Relaxed structures: Sr2ZrTiO6

The amount of La in Sr2ZrTiO6 was varied, by putting it in place of one Sr atom in cells of 50 and 20 atoms. In each cell the atoms and the lattice relaxed.

La substituting for Sr in Sr2ZrTiO6 (I4/m), 10% La, relaxed in r2SCAN (VASP):
{"group": "I-4", "cell": {"a": 12.634, "c": 8.128}, "sites": [["La", "2d", 0, 0.5, 0.75], ["O", "4e", 0, 0, 0.2564], ["O", "8g", 0.0248, 0.8361, 0.0002], ["O", "8g", 0.0358, 0.3797, 0.9909], ["O", "8g", 0.0629, 0.3252, 0.5026], ["O", "8g", 0.0742, 0.8626, 0.4993], ["O", "8g", 0.0986, 0.6972, 0.2423], ["O", "8g", 0.0986, 0.6969, 0.7554], ["O", "8g", 0.225, 0.2369, 0.0018], ["Sr", "2c", 0, 0.5, 0.25], ["Sr", "8g", 0.0994, 0.1988, 0.252], ["Sr", "8g", 0.0996, 0.1997, 0.7507], ["Ti", "2b", 0, 0, 0.5], ["Ti", "8g", 0.1009, 0.7003, 0.9999], ["Zr", "2a", 0, 0, 0], ["Zr", "8g", 0.0999, 0.7006, 0.4986]]}

La substituting for Sr in Sr2ZrTiO6 (I4/m), 10% La, relaxed in PBEsol (Quantum ESPRESSO):
{"group": "I-4", "cell": {"a": 12.549, "c": 8.088}, "sites": [["La", "2d", 0, 0.5, 0.75], ["O", "4e", 0, 0, 0.2565], ["O", "8g", 0.0228, 0.8354, 0], ["O", "8g", 0.0351, 0.3815, 0.9916], ["O", "8g", 0.0636, 0.3232, 0.5023], ["O", "8g", 0.0763, 0.8633, 0.4996], ["O", "8g", 0.0984, 0.6964, 0.7555], ["O", "8g", 0.0986, 0.6973, 0.2422], ["O", "8g", 0.2231, 0.2361, 0.0019], ["Sr", "2c", 0, 0.5, 0.25], ["Sr", "8g", 0.0991, 0.1989, 0.2519], ["Sr", "8g", 0.0995, 0.1997, 0.7505], ["Ti", "2b", 0, 0, 0.5], ["Ti", "8g", 0.1009, 0.7004, 0.9998], ["Zr", "2a", 0, 0, 0], ["Zr", "8g", 0.0999, 0.7006, 0.4985]]}

La substituting for Sr in Sr2ZrTiO6 (I4/m), 25% La, relaxed in r2SCAN (VASP):
{"group": "P-4", "cell": {"a": 5.656, "c": 8.132}, "sites": [["La", "1c", 0.5, 0.5, 0], ["O", "2g", 0, 0.5, 0.0051], ["O", "2g", 0, 0.5, 0.4928], ["O", "4h", 0.1977, 0.7889, 0.2484], ["O", "4h", 0.2959, 0.3083, 0.2409], ["Sr", "1a", 0, 0, 0], ["Sr", "1b", 0, 0, 0.5], ["Sr", "1d", 0.5, 0.5, 0.5], ["Ti", "2g", 0, 0.5, 0.2492], ["Zr", "2g", 0, 0.5, 0.748]]}

La substituting for Sr in Sr2ZrTiO6 (I4/m), 25% La, relaxed in PBEsol (Quantum ESPRESSO):
{"group": "P-4", "cell": {"a": 5.617, "c": 8.091}, "sites": [["La", "1c", 0.5, 0.5, 0], ["O", "2g", 0, 0.5, 0.0052], ["O", "2g", 0, 0.5, 0.4926], ["O", "4h", 0.1948, 0.7915, 0.2483], ["O", "4h", 0.2982, 0.311, 0.2412], ["Sr", "1a", 0, 0, 0], ["Sr", "1b", 0, 0, 0.5], ["Sr", "1d", 0.5, 0.5, 0.5], ["Ti", "2g", 0, 0.5, 0.2492], ["Zr", "2g", 0, 0.5, 0.748]]}
